Relaxed structures: HfGe2Si3N8

In HfGe2Si3N8, one Si atom in 6 was replaced by Al, In or Sn. All runs used one cell of 28 atoms, in which the atoms and the lattice relaxed.

HfGe2Si3N8 (R-3m), relaxed in PBEsol (VASP):
{"group": "R-3m", "cell": {"a": 5.728, "c": 14.294}, "sites": [["Ge", "6c", 0, 0, 0.3805], ["Hf", "3a", 0, 0, 0], ["N", "6c", 0, 0, 0.2388], ["N", "18h", 0.0146, 0.5073, 0.7621], ["Si", "9d", 0, 0.5, 0.5]]}

Al substituting for Si in HfGe2Si3N8 (R-3m), 1 in 6, relaxed in r2SCAN (VASP):
{"group": "C2/m", "cell": {"a": 9.968, "b": 5.777, "c": 10.066, "beta": 109.57}, "sites": [["Al", "2d", 0, 0.5, 0.5], ["Ge", "4i", 0.0627, 0, 0.6805], ["Ge", "4i", 0.0634, 0.5, 0.183], ["Hf", "4i", 0.2472, 0.5, 0.7479], ["N", "4i", 0.131, 0, 0.8927], ["N", "4i", 0.1349, 0.5, 0.3894], ["N", "4i", 0.1368, 0, 0.3913], ["N", "4i", 0.137, 0.5, 0.8927], ["N", "8j", 0.1226, 0.2384, 0.106], ["N", "8j", 0.1276, 0.2543, 0.6106], ["Si", "2a", 0, 0, 0], ["Si", "4e", 0.25, 0.25, 0], ["Si", "4f", 0.25, 0.25, 0.5]]}

Al substituting for Si in HfGe2Si3N8 (R-3m), 1 in 6, relaxed in PBEsol (VASP):
{"group": "C2/m", "cell": {"a": 9.975, "b": 5.78, "c": 10.054, "beta": 109.64}, "sites": [["Al", "2d", 0, 0.5, 0.5], ["Ge", "4i", 0.0625, 0, 0.6809], ["Ge", "4i", 0.0638, 0.5, 0.1833], ["Hf", "4i", 0.2466, 0.5, 0.7478], ["N", "4i", 0.131, 0, 0.8928], ["N", "4i", 0.1352, 0.5, 0.3897], ["N", "4i", 0.1366, 0.5, 0.8927], ["N", "4i", 0.1366, 0, 0.3909], ["N", "8j", 0.1226, 0.2385, 0.1061], ["N", "8j", 0.1277, 0.2536, 0.6107], ["Si", "2a", 0, 0, 0], ["Si", "4e", 0.25, 0.25, 0], ["Si", "4f", 0.25, 0.25, 0.5]]}

In substituting for Si in HfGe2Si3N8 (R-3m), 1 in 6, relaxed in r2SCAN (VASP):
{"group": "C2/m", "cell": {"a": 10.071, "b": 5.858, "c": 10.165, "beta": 109.16}, "sites": [["Ge", "4i", 0.0619, 0, 0.6753], ["Ge", "4i", 0.0656, 0.5, 0.1844], ["Hf", "4i", 0.2464, 0.5, 0.7487], ["In", "2a", 0, 0, 0], ["N", "4i", 0.132, 0.5, 0.3935], ["N", "4i", 0.1347, 0.5, 0.8915], ["N", "4i", 0.1371, 0, 0.3908], ["N", "4i", 0.1432, 0, 0.8841], ["N", "8j", 0.1217, 0.2632, 0.6036], ["N", "8j", 0.1414, 0.2569, 0.1203], ["Si", "2d", 0, 0.5, 0.5], ["Si", "4e", 0.25, 0.25, 0], ["Si", "4f", 0.25, 0.25, 0.5]]}

In substituting for Si in HfGe2Si3N8 (R-3m), 1 in 6, relaxed in PBEsol (VASP):
{"group": "C2/m", "cell": {"a": 10.072, "b": 5.86, "c": 10.15, "beta": 109.28}, "sites": [["Ge", "4i", 0.0626, 0, 0.6757], ["Ge", "4i", 0.0651, 0.5, 0.1848], ["Hf", "4i", 0.2475, 0.5, 0.749], ["In", "2a", 0, 0, 0], ["N", "4i", 0.1319, 0.5, 0.3936], ["N", "4i", 0.1348, 0.5, 0.8912], ["N", "4i", 0.1365, 0, 0.3906], ["N", "4i", 0.1436, 0, 0.8845], ["N", "8j", 0.1218, 0.2632, 0.6038], ["N", "8j", 0.1413, 0.2577, 0.1205], ["Si", "2d", 0, 0.5, 0.5], ["Si", "4e", 0.25, 0.25, 0], ["Si", "4f", 0.25, 0.25, 0.5]]}

Sn substituting for Si in HfGe2Si3N8 (R-3m), 1 in 6, relaxed in r2SCAN (VASP):
{"group": "C2/m", "cell": {"a": 10.095, "b": 5.826, "c": 10.167, "beta": 109.11}, "sites": [["Ge", "4i", 0.0599, 0, 0.6757], ["Ge", "4i", 0.0652, 0.5, 0.1841], ["Hf", "4i", 0.2425, 0.5, 0.7473], ["N", "4i", 0.132, 0.5, 0.3934], ["N", "4i", 0.1346, 0.5, 0.892], ["N", "4i", 0.1384, 0, 0.3903], ["N", "4i", 0.14, 0, 0.8864], ["N", "8j", 0.1212, 0.2617, 0.6039], ["N", "8j", 0.1377, 0.252, 0.1184], ["Si", "2d", 0, 0.5, 0.5], ["Si", "4e", 0.25, 0.25, 0], ["Si", "4f", 0.25, 0.25, 0.5], ["Sn", "2a", 0, 0, 0]]}

Sn substituting for Si in HfGe2Si3N8 (R-3m), 1 in 6, relaxed in PBEsol (VASP):
{"group": "C2/m", "cell": {"a": 10.097, "b": 5.827, "c": 10.157, "beta": 109.18}, "sites": [["Ge", "4i", 0.0599, 0, 0.6757], ["Ge", "4i", 0.065, 0.5, 0.1844], ["Hf", "4i", 0.2424, 0.5, 0.7474], ["N", "4i", 0.1319, 0.5, 0.3935], ["N", "4i", 0.1345, 0.5, 0.8921], ["N", "4i", 0.1382, 0, 0.3898], ["N", "4i", 0.1403, 0, 0.8866], ["N", "8j", 0.1212, 0.2614, 0.6039], ["N", "8j", 0.1381, 0.2526, 0.1189], ["Si", "2d", 0, 0.5, 0.5], ["Si", "4e", 0.25, 0.25, 0], ["Si", "4f", 0.25, 0.25, 0.5], ["Sn", "2a", 0, 0, 0]]}
